Relaxed structures: Hf3Zr2Se10

Biaxial strain was applied to Hf3Zr2Se10 in the (0001) plane. Positive strain is tensile. The atoms and the rest of the lattice relaxed, so that the only stress is the imposed one.

Hf3Zr2Se10 (P-3m1), relaxed in r2SCAN+rVV10:
{"group": "P-3m1", "cell": {"a": 3.767, "c": 30.981}, "sites": [["Hf", "1a", 0, 0, 0], ["Hf", "2c", 0, 0, 0.4], ["Se", "2d", "1/3", "2/3", 0.0501], ["Se", "2d", "1/3", "2/3", 0.2509], ["Se", "2d", "1/3", "2/3", 0.4501], ["Se", "2d", "1/3", "2/3", 0.6501], ["Se", "2d", "1/3", "2/3", 0.8509], ["Zr", "2c", 0, 0, 0.2]]}

Hf3Zr2Se10 (P-3m1), -0.5% biaxial strain in the (0001) plane, relaxed in PBE+D3(BJ):
{"group": "P-3m1", "cell": {"a": 3.709, "c": 30.379}, "sites": [["Hf", "1a", 0, 0, 0], ["Hf", "2c", 0, 0, 0.3998], ["Se", "2d", "1/3", "2/3", 0.0524], ["Se", "2d", "1/3", "2/3", 0.2528], ["Se", "2d", "1/3", "2/3", 0.4521], ["Se", "2d", "1/3", "2/3", 0.6526], ["Se", "2d", "1/3", "2/3", 0.8531], ["Zr", "2c", 0, 0, 0.1999]]}

Hf3Zr2Se10 (P-3m1), +0.5% biaxial strain in the (0001) plane, relaxed in PBE+D3(BJ):
{"group": "P-3m1", "cell": {"a": 3.747, "c": 30.263}, "sites": [["Hf", "1a", 0, 0, 0], ["Hf", "2c", 0, 0, 0.3998], ["Se", "2d", "1/3", "2/3", 0.052], ["Se", "2d", "1/3", "2/3", 0.2525], ["Se", "2d", "1/3", "2/3", 0.4518], ["Se", "2d", "1/3", "2/3", 0.6523], ["Se", "2d", "1/3", "2/3", 0.8528], ["Zr", "2c", 0, 0, 0.1999]]}

Hf3Zr2Se10 (P-3m1), +1% biaxial strain in the (0001) plane, relaxed in PBE+D3(BJ):
{"group": "P-3m1", "cell": {"a": 3.765, "c": 30.203}, "sites": [["Hf", "1a", 0, 0, 0], ["Hf", "2c", 0, 0, 0.3998], ["Se", "2d", "1/3", "2/3", 0.0519], ["Se", "2d", "1/3", "2/3", 0.2523], ["Se", "2d", "1/3", "2/3", 0.4516], ["Se", "2d", "1/3", "2/3", 0.6521], ["Se", "2d", "1/3", "2/3", 0.8526], ["Zr", "2c", 0, 0, 0.1999]]}

Hf3Zr2Se10 (P-3m1), +1% biaxial strain in the (0001) plane, relaxed in r2SCAN+rVV10:
{"group": "P-3m1", "cell": {"a": 3.804, "c": 30.839}, "sites": [["Hf", "1a", 0, 0, 0], ["Hf", "2c", 0, 0, 0.4], ["Se", "2d", "1/3", "2/3", 0.0498], ["Se", "2d", "1/3", "2/3", 0.2506], ["Se", "2d", "1/3", "2/3", 0.4498], ["Se", "2d", "1/3", "2/3", 0.6498], ["Se", "2d", "1/3", "2/3", 0.8506], ["Zr", "2c", 0, 0, 0.2]]}

Hf3Zr2Se10 (P-3m1), +1% biaxial strain in the (0001) plane, other dimensions held, relaxed in PBE+D3(BJ):
{"group": "P-3m1", "cell": {"a": 3.765, "c": 30.322}, "sites": [["Hf", "1a", 0, 0, 0], ["Hf", "2c", 0, 0, 0.3997], ["Se", "2d", "1/3", "2/3", 0.0517], ["Se", "2d", "1/3", "2/3", 0.2521], ["Se", "2d", "1/3", "2/3", 0.4514], ["Se", "2d", "1/3", "2/3", 0.652], ["Se", "2d", "1/3", "2/3", 0.8524], ["Zr", "2c", 0, 0, 0.1999]]}
